Orthorhombic ScVBC from first principles

The starting structure is that of ScCrC2 (Pmmn), with Cr replaced by V, and the C on one of its sites replaced by B.

VASP relaxed the atoms and the lattice in PBE, with PBE PAW potentials (B, C, Sc_sv, V_pv), a 520 eV cutoff, Gaussian smearing of 0.1 eV and 8×3×5 k-points along the computed cell's own vectors. The spins are collinear and spin–orbit coupling is left out, so no moment has an orbital part. An atom's moment is the part within a sphere round it, so the atoms' moments needn't add up to the cell's.

Computing times, on virtual CPUs of a shared Intel Xeon server
Method | k-points | Work | Runs | Total CPU time
PBE (VASP) | 8×3×5 | 1 cell of 16 atoms, relaxed | 4 | 60 min
A total includes any relaxation, mostly from another method's geometry, and further runs for band edges, spin states, other properties or references, whose cells and meshes can differ.

The PBE formation energy is against the pure elements, each relaxed by the same method, and has no fitted corrections. In a test on known compounds, such values lay typically 0.05 eV per atom from measured enthalpies, and over 0.18 in one case of ten. It doesn't show whether the crystal is stable against other compounds.

The crystal is orthorhombic (Pmmn). Its 16-atom cell in POSCAR format:
ScVBC
1.0
3.3592 0 0
0 9.4315 0
0 0 5.7823
B C Sc V
4 4 4 4
Direct
0 0.9065 0.0857
0 0.0935 0.0857
0.5 0.5935 0.9143
0.5 0.4065 0.9143
0 0.416 0.4179
0 0.584 0.4179
0.5 0.084 0.5821
0.5 0.916 0.5821
0 0.7538 0.7424
0 0.2462 0.7424
0.5 0.7462 0.2576
0.5 0.2538 0.2576
0 0.5 0.0844
0.5 0 0.9156
0 0 0.4192
0.5 0.5 0.5808

Spin moments in μB, in the same order of atoms:
PBE: 0.00 0.00 0.00 0.00 0.00 0.00 0.00 0.00 0.00 0.00 0.00 0.00 0.00 0.00 0.00 0.00

Property | Method and value
Net spin moment of the 16-atom cell | PBE gives 0.00 μB
Formation energy | PBE gives −0.488 eV/atom
Volume | PBE gives 11.45 Å³ per atom

In PBE the state given has no atom with a moment of 0.1 μB or more, and no gap or one of under 0.1 eV. Its spins started with sizes of 2.5 μB on V. The crystal was first relaxed from a start with parallel spins, and two other patterns of signs were then tried at that geometry. Both ended with much the same moments as the first. An order that wasn't tried may lie lower. The relaxation kept the symmetry of the atoms and their starting spins. Any distortions of under 0.02 Å were then averaged out.